Trigonal Nb2V2CN3 from first principles

This crystal was modelled from Nb2Mo2CN3 (P3m1; itself made from MoN by substitution) by replacing Mo by V.

Method
The geometry is from r2SCAN (our DFT code, 500 eV cutoff) under symmetry constraints. Values from PBEsol (our DFT code) follow a separate relaxation.

Computing times, on virtual CPUs of a shared AMD EPYC server
Method | k-points | One run
r2SCAN (our DFT code) | 16×16×4 | 64 s on 1 CPU
PBEsol (our DFT code) | 16×16×4 | 46 s on 1 CPU
r2SCAN+SOC (our DFT code) | 16×16×4 | 2.7 min on 1 CPU
HSE06 (our DFT code) | 13×13×3 | 50 s on 4 CPUs
RPA@r2SCAN (VASP) | n/a | not given
PBEsol+DMFT (w2dynamics) | 20×20×4 | not given
One run is the wall time to compute the 8-atom cell from scratch, at fixed geometry with those k-points, plus any analysis of its bands, orbitals and charges, which differs between methods. The RPA's time for a cell covers about twenty starts of its program, on the primitive cell and several k-meshes, which count as one run. DMFT's k-points and times are for primitive cells, which can have fewer atoms, and one run covers its bands and all the iterations of its loop.

The formation energy's elemental references include diamond-cubic C. The resistivity is only the part that phonons cause in a perfect, ordered crystal, by the Boltzmann equation with harmonic phonons and no thermal expansion. In tests, half of 74 compounds measured 1.1 to 2 times r2SCAN's value, or 1.2 to 2.1 times PBEsol's, in part from their defects. A quarter measured more, carbides often several times as much, and a few about a third less than was computed. With a mean free path under about 3 nm a real metal's resistivity begins to saturate. That is left out, and may be why PBEsol puts titanium's and vanadium's about 25% high. Vanadium's is 60% high in r2SCAN, which makes its coupling too strong. The mean over directions is the inverse of the mean conductivity, and is near a polycrystal's value.

Structure
The crystal is trigonal (P3m1). Its primitive cell in fractional coordinates:
a, b, c = 2.864, 2.864, 11.129 Å; α, β, γ = 90°, 90°, 120°
C 0 0 0.8645
N 0.6667 0.3333 0.3646
N 0 0 0.6322
N 0.6667 0.3333 0.137
Nb 0.3333 0.6667 0.5004
Nb 0.3333 0.6667 0.0002
V 0.3333 0.6667 0.2509
V 0.3333 0.6667 0.7502

Stability
At 0 K, r2SCAN finds no imaginary vibration in a supercell of 400 atoms. The RPA's numerical error is about 5 meV per atom in a crystal with a clear gap and 15 in one without, or at times three times that, so it doesn't resolve smaller differences. In RPA@r2SCAN (VASP), at the r2SCAN geometry, this crystal's formation energy from the elements is −0.821 eV/atom.

Properties
Property | Method and value
Formation energy (eV/atom) | r2SCAN gives −0.923, PBEsol gives −0.944
Volume per atom (Å³) | r2SCAN gives 9.88, PBEsol gives 9.69
Resistivity from phonons at 300 K (mean over directions), in μΩ cm | r2SCAN gives 67.1, PBEsol gives 48.8
Bulk modulus (GPa) | PBEsol gives 325

It has no band gap in r2SCAN, and the states at the Fermi level are mainly V d and Nb d. It has none in HSE06 either. Dynamical mean-field theory (PBEsol+DMFT in w2dynamics; U = 3.1 eV and J = 0.48 eV on Nb d; U = 5.8 eV and J = 0.64 eV on V d; a static U of 6 eV on N p) describes the paramagnet at 600 K. Such results depend on U and J, and some true Mott insulators stay metals. The paramagnet is a Fermi liquid. It has a mass enhancement of 1.2 and no large unscreened d moment.